Relaxed structures: Rb2Zr2O5

In Rb2Zr2O5, every Zr atom was replaced by Sn or Hf. Each began in the structure of Rb2Zr2O5, and the atoms and the lattice relaxed within its symmetry.

Rb2Zr2O5 (P4/mmm), relaxed in PBEsol (VASP):
{"group": "P4/mmm", "cell": {"a": 4.055, "c": 9.007}, "sites": [["O", "1d", 0.5, 0.5, 0.5], ["O", "4i", 0, 0.5, 0.2313], ["Rb", "1a", 0, 0, 0], ["Rb", "1b", 0, 0, 0.5], ["Zr", "2h", 0.5, 0.5, 0.2771]]}

Rb2Sn2O5 (P4/mmm), relaxed in PBEsol (VASP):
{"group": "P4/mmm", "cell": {"a": 3.994, "c": 9.132}, "sites": [["O", "1d", 0.5, 0.5, 0.5], ["O", "4i", 0, 0.5, 0.2325], ["Rb", "1a", 0, 0, 0], ["Rb", "1b", 0, 0, 0.5], ["Sn", "2h", 0.5, 0.5, 0.2801]]}

Rb2Hf2O5 (P4/mmm), relaxed in PBEsol (VASP):
{"group": "P4/mmm", "cell": {"a": 4.021, "c": 8.966}, "sites": [["Hf", "2h", 0.5, 0.5, 0.279], ["O", "1d", 0.5, 0.5, 0.5], ["O", "4i", 0, 0.5, 0.2342], ["Rb", "1a", 0, 0, 0], ["Rb", "1b", 0, 0, 0.5]]}
